Crystal record: Ca2Fe2PbO7 (Cmc21)

The starting structure is that of Ca3Mo2O7 (Cmc21), with Mo replaced by Fe, and the Ca on one of its sites replaced by Pb.

VASP relaxed the atoms and the lattice in PBE+U, with PBE PAW potentials (O, Ca_pv, Fe_pv, Pb_d), a 520 eV cutoff, Gaussian smearing of 0.05 eV, U = 5.3 eV on Fe d and 4×4×4 k-points along the computed cell's own vectors. r2SCAN was run once at that geometry, with no U, from the same starting spins. The spins are collinear and spin–orbit coupling is left out, so no moment has an orbital part. An atom's moment is the part within a sphere round it, so the atoms' moments needn't add up to the cell's. In a test, such moments on V to Ni lay typically 0.2 to 0.4 μB from measured ordered moments. In a test, a search of spin orders like the one below ended with antiparallel spins for three in four known antiferromagnets, and with parallel ones for seven in eight ferromagnets.

Computing times, on virtual CPUs of a shared Intel Xeon server
Method | k-points | Work | Runs | Total CPU time
PBE+U (VASP) | 4×4×4 | 1 cell of 24 atoms, relaxed | 6 | 5.5 h
r2SCAN (VASP) | 4×4×4 | 1 cell of 24 atoms, fixed geometry | 1 | 3.1 h
A total includes any relaxation, mostly from another method's geometry, and further runs for band edges, spin states, other properties or references, whose cells and meshes can differ.

The PBE+U formation energy is against the pure elements, each relaxed by the same method but with no U on Fe. It includes the fitted corrections of Wang et al. (2021) that the Materials Project uses: −0.687 eV for each O and −2.256 eV for each Fe. In a test on known compounds, such values lay typically 0.05 eV per atom from measured enthalpies, and over 0.18 in one case of ten. It doesn't show whether the crystal is stable against other compounds.

The crystal is orthorhombic (Cmc21). Its 24-atom cell in JSON:
{"lattice_angstrom": [[9.8317, -2.711, 0.0], [9.8317, 2.711, 0.0], [0.0, 0.0, 5.6181]], "species": ["O", "O", "O", "O", "O", "O", "O", "O", "O", "O", "O", "O", "O", "O", "Ca", "Ca", "Ca", "Ca", "Fe", "Fe", "Fe", "Fe", "Pb", "Pb"], "fractional": [[0.3693, 0.0276, 0.7135], [0.6307, 0.9724, 0.2135], [0.0276, 0.3693, 0.2135], [0.9724, 0.6307, 0.7135], [0.5478, 0.6807, 0.0597], [0.4522, 0.3193, 0.5597], [0.6807, 0.5478, 0.5597], [0.3193, 0.4522, 0.0597], [0.0161, 0.1303, 0.9389], [0.9839, 0.8697, 0.4389], [0.3632, 0.6368, 0.7994], [0.6368, 0.3632, 0.2994], [0.8697, 0.9839, 0.9389], [0.1303, 0.0161, 0.4389], [0.9512, 0.4301, 0.8045], [0.0488, 0.5699, 0.3045], [0.5699, 0.0488, 0.8045], [0.4301, 0.9512, 0.3045], [0.1607, 0.6328, 0.7508], [0.8393, 0.3672, 0.2508], [0.6328, 0.1607, 0.2508], [0.3672, 0.8393, 0.7508], [0.7624, 0.2376, 0.6856], [0.2376, 0.7624, 0.1856]]}

Spin moments in μB, in the same order of atoms:
PBE+U: −0.12 −0.12 0.12 0.12 0.00 0.00 0.00 0.00 −0.01 −0.01 0.00 0.00 0.01 0.01 0.01 0.01 −0.01 −0.01 4.21 4.21 −4.21 −4.21 0.00 0.00
r2SCAN: −0.16 −0.16 0.16 0.16 0.00 0.00 0.00 0.00 −0.02 −0.02 0.00 0.00 0.02 0.02 0.01 0.01 −0.01 −0.01 3.98 3.98 −3.98 −3.98 0.00 0.00

Net spin moment of the 24-atom cell: PBE+U gives 0.00 μB, r2SCAN gives 0.00 μB
Formation energy: PBE+U gives −2.140 eV/atom
Volume: PBE+U gives 12.48 Å³ per atom

In PBE+U the state given has antiparallel spins that cancel, and a gap at the computed k-points. Its spins started with sizes of 5 μB on Fe. The crystal was first relaxed from a start with parallel spins, and two other patterns of signs were then tried at that geometry. The lower lay 142 meV per atom of Fe below the first state, so it was relaxed in its turn and is the one given. The first had parallel spins, with a net moment of 20.00 μB for this cell. An order that wasn't tried may lie lower. The relaxation kept the symmetry of the atoms and their starting spins. Any distortions of under 0.02 Å were then averaged out.